Hexagonal Zr3Ta2Si3 from first principles

Zr3Ta2Si3 was modelled from Zr3Ti2Si3 (P63/mcm) by replacing Ti by Ta.

How was it computed?
r2SCAN: meta-GGA DFT (VASP), gave the structure
PBEsol: plane-wave DFT (GPAW), relaxed for itself
MACE-MPA-0: machine-learned potential, relaxed for itself
revTPSS: meta-GGA DFT (VASP), relaxed for itself

Computing times, on virtual CPUs of a shared server
Method | k-points | One run
r2SCAN (VASP) | 5×5×7 | not given
r2SCAN (GPAW) | 5×5×7 | 23 min on 8 CPUs
PBEsol (GPAW) | 5×5×7 | 15 min on 8 CPUs
revTPSS (VASP) | 5×5×7 | not given
MACE-MPA-0 | n/a | under 1 s on 1 CPU
One run is the wall time to compute the 16-atom cell from scratch, at fixed geometry with those k-points, plus any analysis of its bands, orbitals and charges, which differs between methods.

The density of states is a broadened average over interpolated bands, and can be 20% or more from the value at the Fermi level itself.

Where are the atoms?
data_Zr3Ta2Si3
_symmetry_space_group_name_H-M 'P63/mcm'
_symmetry_Int_Tables_number 193
_cell_length_a 7.822
_cell_length_b 7.822
_cell_length_c 5.379
_cell_angle_alpha 90
_cell_angle_beta 90
_cell_angle_gamma 120
loop_
_atom_site_label
_atom_site_fract_x
_atom_site_fract_y
_atom_site_fract_z
Si1 0 0.3951 0.25
Ta1 0.3333 0.6667 0
Zr1 0 0.746 0.25

What does the calculation predict?
Formation energy (eV/atom): r2SCAN gives −0.820, PBEsol gives −0.840, MACE-MPA-0 gives −0.778, revTPSS gives −0.879
Volume per atom (Å³): r2SCAN gives 17.82, PBEsol gives 17.46, MACE-MPA-0 gives 17.79, revTPSS gives 17.54
Bulk modulus (GPa): MACE-MPA-0 gives 167
Density of states within 0.4 eV of E_F (states/eV per atom): r2SCAN gives 0.50, PBEsol gives 0.55, revTPSS gives 0.55

It has no band gap in r2SCAN, and the states at the Fermi level are mainly Zr d and Ta d.

What is known of its stability?
At 0 K, MACE-MPA-0 finds no imaginary vibration in a supercell of 32 atoms.